Computed properties of Ti7C3N4 (R3m)

The starting structure is that of TiN (Fm-3m), with 3/7 of the N replaced by C in one ordered arrangement.

Method
We optimised the atoms and lattice with plane-wave r2SCAN in our DFT code, keeping the symmetry. For comparison we relaxed it with the machine-learned potential MACE-MPA-0.

Computing times, on virtual CPUs of a shared Intel Xeon (Granite Rapids) server
Method | k-points | One run
r2SCAN (our DFT code) | 12×12×12 | 2.4 min on 6 CPUs
r2SCAN (VASP) | 12×12×12 | not given
r2SCAN (our DFT code, second run) | 12×12×12 | 90 s on 6 CPUs
MACE-MPA-0 | n/a | under 1 s on 1 CPU
One run is the wall time to compute the 14-atom cell from scratch, at fixed geometry with those k-points, plus any analysis of its bands, orbitals and charges, which differs between methods.

The formation energy's elemental references include diamond-cubic C. The density of states is a broadened average over interpolated bands, and can be 20% or more from the value at the Fermi level itself. The k-mesh alone can make changes of about 3% in the density of states, so its trend here is hardly resolved.

Structure
The crystal is trigonal (R3m). Its primitive cell in POSCAR format:
Ti7C3N4
1.0
1.5101 2.6155 0
-1.5101 2.6155 0
0 -1.7437 17.2926
C N Ti
3 4 7
Direct
0.6433 0.6433 0.93
0.9276 0.9276 0.7828
0.0719 0.0719 0.2157
0.2132 0.2132 0.6395
0.4999 0.4999 0.4996
0.7866 0.7866 0.3599
0.3575 0.3575 0.0724
0.9997 0.9997 0.9992
0.2855 0.2855 0.8564
0.5713 0.5713 0.714
0.8564 0.8564 0.5693
0.1433 0.1433 0.4299
0.4287 0.4287 0.2862
0.715 0.715 0.145

Properties
Property | Method and value
Formation energy (eV/atom) | r2SCAN gives −1.586, MACE-MPA-0 gives −1.415
Bulk modulus (GPa) | MACE-MPA-0 gives 274
Density of states within 0.4 eV of E_F (states/eV per atom) | r2SCAN gives 0.31

Stability
At 0 K, MACE-MPA-0 finds no imaginary vibration in a supercell of 56 atoms.